Computed properties of Mg2Cd4ZnHgTe8 (Imm2)

Mg2Cd4ZnHgTe8 was derived from MgCd2ZnTe4 (Amm2; itself made from CdTe by substitution) by replacing 50% of the Zn by Hg in an ordered pattern.

How was it computed?
The geometry is from PBE (our DFT code, 420 eV cutoff) under symmetry constraints. Single-point runs followed with the hybrid PBE0@PBE (GPAW). Values from the machine-learned potential PET-OMat-S follow a separate relaxation.

Computing times, on virtual CPUs of a shared Intel Xeon (Granite Rapids) server
Method | k-points | One run
PBE (our DFT code) | 4×4×4 | 4.9 min on 2 CPUs
r2SCAN+D4 (our DFT code) | 4×4×4 | 4 min on 2 CPUs
PBE0@PBE (GPAW) | 2×2×2 | not given
PET-OMat-S | n/a | 1.2 s on 1 CPU
One run is the wall time to compute the 16-atom cell from scratch, at fixed geometry with those k-points, plus any analysis of its bands, orbitals and charges, which differs between methods.

Spin-orbit coupling is left out of the properties listed below, though the crystal holds Hg and Te.

What does the calculation predict?
Property | Method and value
Band gap (eV) | PBE gives 0.62, PBE0@PBE gives 2.01
Formation energy (eV/atom) | PBE gives −0.522, PET-OMat-S gives −0.524
Volume per atom (Å³) | PBE gives 34.96, PET-OMat-S gives 35.06
Bulk modulus (GPa) | PET-OMat-S gives 35
Harmonic-mean electron mass (m_e) | PBE gives 0.061

In PBE the gap is direct in this ordered cell; the valence edge is mainly Te p; the conduction edge is mainly Cd s, Te s and Hg s.

What is known of its stability?
At 0 K, PET-OMat-S finds no imaginary vibration at the zone centre.

Where are the atoms?
data_Mg2Cd4ZnHgTe8
_symmetry_space_group_name_H-M 'Imm2'
_symmetry_Int_Tables_number 44
_cell_length_a 9.249
_cell_length_b 9.255
_cell_length_c 13.068
_cell_angle_alpha 90
_cell_angle_beta 90
_cell_angle_gamma 90
loop_
_atom_site_label
_atom_site_fract_x
_atom_site_fract_y
_atom_site_fract_z
Mg1 0 0 0.9995
Mg2 0 0.5 0.0015
Hg1 0 0 0.5011
Zn1 0 0.5 0.4991
Cd1 0.2496 0.2512 0.25
Te1 0 0.2613 0.6204
Te2 0.2542 0 0.376
Te3 0.2576 0 0.8812
Te4 0 0.2496 0.1218